Relaxed structures: SrHfO3

A uniaxial stress strained SrHfO3 along [110]. Positive strain is tensile. Indices refer to the conventional cell of the ordered crystal (P4/mbm). The atoms and the rest of the lattice relaxed, so that the only stress is the imposed one.

SrHfO3 (P4/mbm), -1.5% uniaxial strain along [110], relaxed in r2SCAN (VASP):
{"group": "Cmmm", "cell": {"a": 7.994, "b": 8.128, "c": 4.152}, "sites": [["Hf", "4f", 0.25, 0.25, 0.5], ["O", "4e", 0.25, 0.25, 0], ["O", "4h", 0.1995, 0, 0.5], ["O", "4j", 0, 0.3022, 0.5], ["Sr", "2a", 0, 0, 0], ["Sr", "2b", 0, 0.5, 0]]}

SrHfO3 (P4/mbm), -1.5% uniaxial strain along [110], relaxed in PBEsol (VASP):
{"group": "Cmmm", "cell": {"a": 7.959, "b": 8.092, "c": 4.144}, "sites": [["Hf", "4f", 0.25, 0.25, 0.5], ["O", "4e", 0.25, 0.25, 0], ["O", "4h", 0.196, 0, 0.5], ["O", "4j", 0, 0.3059, 0.5], ["Sr", "2a", 0, 0, 0], ["Sr", "2b", 0, 0.5, 0]]}

SrHfO3 (P4/mbm), -0.75% uniaxial strain along [110], relaxed in r2SCAN (VASP):
{"group": "Cmmm", "cell": {"a": 8.055, "b": 8.122, "c": 4.144}, "sites": [["Hf", "4f", 0.25, 0.25, 0.5], ["O", "4e", 0.25, 0.25, 0], ["O", "4h", 0.2005, 0, 0.5], ["O", "4j", 0, 0.3003, 0.5], ["Sr", "2a", 0, 0, 0], ["Sr", "2b", 0, 0.5, 0]]}

SrHfO3 (P4/mbm), -0.75% uniaxial strain along [110], relaxed in PBEsol (VASP):
{"group": "Cmmm", "cell": {"a": 8.02, "b": 8.086, "c": 4.137}, "sites": [["Hf", "4f", 0.25, 0.25, 0.5], ["O", "4e", 0.25, 0.25, 0], ["O", "4h", 0.197, 0, 0.5], ["O", "4j", 0, 0.304, 0.5], ["Sr", "2a", 0, 0, 0], ["Sr", "2b", 0, 0.5, 0]]}

SrHfO3 (P4/mbm), +0.75% uniaxial strain along [110], relaxed in r2SCAN (VASP):
{"group": "Cmmm", "cell": {"a": 8.11, "b": 8.177, "c": 4.13}, "sites": [["Hf", "4f", 0.25, 0.25, 0.5], ["O", "4e", 0.25, 0.25, 0], ["O", "4h", 0.2032, 0.5, 0.5], ["O", "4j", 0, 0.2025, 0.5], ["Sr", "2a", 0, 0, 0], ["Sr", "2b", 0, 0.5, 0]]}

SrHfO3 (P4/mbm), +0.75% uniaxial strain along [110], relaxed in PBEsol (VASP):
{"group": "Cmmm", "cell": {"a": 8.074, "b": 8.141, "c": 4.122}, "sites": [["Hf", "4f", 0.25, 0.25, 0.5], ["O", "4e", 0.25, 0.25, 0], ["O", "4h", 0.1997, 0.5, 0.5], ["O", "4j", 0, 0.1988, 0.5], ["Sr", "2a", 0, 0, 0], ["Sr", "2b", 0, 0.5, 0]]}

SrHfO3 (P4/mbm), +1.5% uniaxial strain along [110], relaxed in r2SCAN (VASP):
{"group": "Cmmm", "cell": {"a": 8.103, "b": 8.238, "c": 4.122}, "sites": [["Hf", "4f", 0.25, 0.25, 0.5], ["O", "4e", 0.25, 0.25, 0], ["O", "4h", 0.2048, 0.5, 0.5], ["O", "4j", 0, 0.2034, 0.5], ["Sr", "2a", 0, 0, 0], ["Sr", "2b", 0, 0.5, 0]]}

SrHfO3 (P4/mbm), +1.5% uniaxial strain along [110], relaxed in PBEsol (VASP):
{"group": "Cmmm", "cell": {"a": 8.068, "b": 8.201, "c": 4.116}, "sites": [["Hf", "4f", 0.25, 0.25, 0.5], ["O", "4e", 0.25, 0.25, 0], ["O", "4h", 0.2013, 0.5, 0.5], ["O", "4j", 0, 0.1997, 0.5], ["Sr", "2a", 0, 0, 0], ["Sr", "2b", 0, 0.5, 0]]}

SrHfO3 (P4/mbm), +1.5% uniaxial strain along [110], other dimensions held, relaxed in r2SCAN (VASP):
{"group": "Cmmm", "cell": {"a": 8.116, "b": 8.238, "c": 4.137}, "sites": [["Hf", "4f", 0.25, 0.25, 0.5], ["O", "4e", 0.25, 0.25, 0], ["O", "4h", 0.2049, 0.5, 0.5], ["O", "4j", 0, 0.2037, 0.5], ["Sr", "2a", 0, 0, 0], ["Sr", "2b", 0, 0.5, 0]]}

SrHfO3 (P4/mbm), +1.5% uniaxial strain along [110], other dimensions held, relaxed in PBEsol (VASP):
{"group": "Cmmm", "cell": {"a": 8.08, "b": 8.201, "c": 4.129}, "sites": [["Hf", "4f", 0.25, 0.25, 0.5], ["O", "4e", 0.25, 0.25, 0], ["O", "4h", 0.2013, 0.5, 0.5], ["O", "4j", 0, 0.1999, 0.5], ["Sr", "2a", 0, 0, 0], ["Sr", "2b", 0, 0.5, 0]]}
